Trigonal BaCa2Zn2In2 from first principles

The starting structure is a calculated one from the Alexandria database (agm004552219).

The geometry is from r2SCAN (our DFT code, 500 eV cutoff) under symmetry constraints. Single-point runs followed with the hybrid HSE06 (our DFT code). Values from PBEsol (our DFT code) and the machine-learned potential PET-MAD-S 1.6 follow a separate relaxation.

Computing times, on virtual CPUs of a shared AMD EPYC server
Method | k-points | One run
r2SCAN (our DFT code) | 9×9×9 | 98 s on 1 CPU
r2SCAN (VASP) | 9×9×9 | not given
PBEsol (our DFT code) | 9×9×9 | 58 s on 1 CPU
r2SCAN+SOC (our DFT code) | 9×9×9 | 1.8 min on 2 CPUs
HSE06 (our DFT code) | 9×9×9 | 36 s on 16 CPUs
HSEsol (our DFT code) | 9×9×9 | 44 s on 16 CPUs
PET-MAD-S 1.6 | n/a | under 1 s on 1 CPU
One run is the wall time to compute the 7-atom cell from scratch, at fixed geometry with those k-points, plus any analysis of its bands, orbitals and charges, which differs between methods.

HSE06 tends to make a metal's bands too wide and its moments too large, so a GGA is often nearer to measurement. The density of states is a broadened average over interpolated bands, and can be 20% or more from the value at the Fermi level itself.

The crystal is trigonal (R-3m). Its primitive cell in fractional coordinates:
a, b, c = 4.835, 4.835, 10.681 Å; α, β, γ = 103.08°, 103.08°, 60°
Ca 0.1295 0.1295 0.3885
Ca 0.8705 0.8705 0.6115
Zn 0.4147 0.4147 0.2442
Zn 0.5853 0.5853 0.7558
In 0.251 0.251 0.753
In 0.749 0.749 0.247
Ba 0 0 0

Method | Formation energy (eV/atom) | Volume per atom (Å³) | Bulk modulus (GPa) | Density of states within 0.4 eV of E_F (states/eV per atom)
r2SCAN | −0.422 | 29.82 | n/a | 0.43
HSE06 | n/a | n/a | n/a | 0.34
PBEsol | −0.335 | 28.68 | n/a | 0.55
PET-MAD-S 1.6 | −0.423 | 29.94 | 32 | n/a

It has no band gap in r2SCAN. It has none in HSE06 or HSEsol either.

At 0 K, PET-MAD-S 1.6 finds no imaginary vibration in a supercell of 28 atoms.